Tetragonal AuCuAl2Te4 from first principles

This crystal was built from AuCuIn2Te4 (I-42m) by replacing In by Al.

Structure relaxed by r2SCAN in our DFT code. Relaxed separately: the hybrid HSE06 (our DFT code) and PBEsol (our DFT code).

Computing times, on virtual CPUs of a shared AMD EPYC server
Method | k-points | One run
r2SCAN (our DFT code) | 5×5×5 | 54 s on 1 CPU
PBEsol (our DFT code) | 5×5×5 | 26 s on 1 CPU
r2SCAN+SOC (our DFT code) | 5×5×5 | 50 s on 2 CPUs
v2-sregTM (VASP) | 5×5×5 | not given
HSE06 (our DFT code) | 3×3×3 | 83 s on 1 CPU
HISS (our DFT code) | 3×3×3 | 71 s on 1 CPU
One run is the wall time to compute the 8-atom cell from scratch, at fixed geometry with those k-points, plus any analysis of its bands, orbitals and charges, which differs between methods. Semilocal runs correct the energies, forces and stresses of HSE06 (our DFT code) and HISS (our DFT code) for a coarse k-mesh, and a single run's time leaves them out.

Spin-orbit coupling is left out of the properties listed below, though the crystal holds Te. The HSE06 k-mesh is coarse, which can put its gap about 0.1 eV off.

The crystal is tetragonal (I-42m). Its primitive cell in POSCAR format:
AuCuAl2Te4
1.0
-3.0461 3.0461 6.1754
3.0461 -3.0461 6.1754
3.0461 3.0461 -6.1754
Cu Al Te Au
1 2 4 1
Direct
0 0 0
0.25 0.75 0.5
0.75 0.25 0.5
0.8856 0.3628 0
0.6372 0.6372 0.5228
0.3628 0.8856 0
0.1144 0.1144 0.4772
0.5 0.5 0

Al has 4 Te at 2.66 Å; Cu has 4 Te at 2.56 Å.

Band gap (eV): r2SCAN gives 0.81, HSE06 gives 1.27, PBEsol gives 0.38
Formation energy (eV/atom): r2SCAN gives −0.374, HSE06 gives −0.445, PBEsol gives −0.250
Volume per atom (Å³): r2SCAN gives 28.65, HSE06 gives 28.76, PBEsol gives 28.11
Bulk modulus (GPa): PBEsol gives 57
Harmonic-mean electron mass (m_e): r2SCAN gives 0.113, HSE06 gives 0.129, PBEsol gives 0.063
Harmonic-mean hole mass (m_e): r2SCAN gives 0.23, HSE06 gives 0.25, PBEsol gives 0.14

In r2SCAN the gap is direct; the valence edge is mainly Te p; the conduction edge is mainly Al s and Te s. The hybrid HISS in our DFT code disagrees on the band gap, giving 1.67 eV.

At 0 K, r2SCAN finds no imaginary vibration at the zone centre, though the machine-learned potential PET-OMAD-S+D3(BJ) finds a vibration that is very soft or unstable.